CuAlCr2Te6 (R3)

The starting structure is that of GeCrTe3 (R-3), with Ge replaced by equal parts of Cu and Al in one ordered arrangement.

The geometry is from PBEsol (Quantum ESPRESSO, 45 Ry cutoff) under symmetry constraints. Values from the machine-learned potential MACE-MPA-0 follow a separate relaxation.

Computing times, on virtual CPUs of a shared server
Method | k-points | One run
PBEsol (Quantum ESPRESSO) | 5×5×5 | 2.7 min on 8 CPUs
HSE06 (VASP) | 3×3×3 | not given
MACE-MPA-0 | n/a | under 1 s on 1 CPU
One run is the wall time to compute the 10-atom cell from scratch, at fixed geometry with those k-points, plus any analysis of its bands, orbitals and charges, which differs between methods.

The density of states is a broadened average over interpolated bands, and can be 20% or more from the value at the Fermi level itself. Bulk CuAlCr2Te6 was computed with parallel spins. At its relaxed geometry under rev-vdW-DF2, one antiparallel start ends about 85 meV per magnetic atom higher, and no other order was tried.

{"space_group": "R3 (No. 146, hexagonal axes)", "abc_angstrom": [6.867, 6.867, 17.356], "angles": [90, 90, 120], "sites": [["Al", "3a", 0, 0, 0.0178], ["Cr", "3a", 0, 0, 0.348], ["Cr", "3a", 0, 0, 0.684], ["Cu", "3a", 0, 0, 0.8636], ["Te", "9b", 0.023, 0.3344, 0.2628], ["Te", "9b", 0.0051, 0.6632, 0.0994]]}

At 0 K, MACE-MPA-0 finds no imaginary vibration in a supercell of 80 atoms.

Property | PBEsol | MACE-MPA-0
Formation energy (eV/atom) | −0.135 | −0.213
Spin moment per atom (μB) | 0.51 | n/a
Volume per atom (Å³) | 23.62 | 25.39
Bulk modulus (GPa) | n/a | 37
Density of states at E_F (states/eV per atom) | 0.51 | n/a

It has no band gap in PBEsol, and the states at the Fermi level are mainly Te p and Cr d.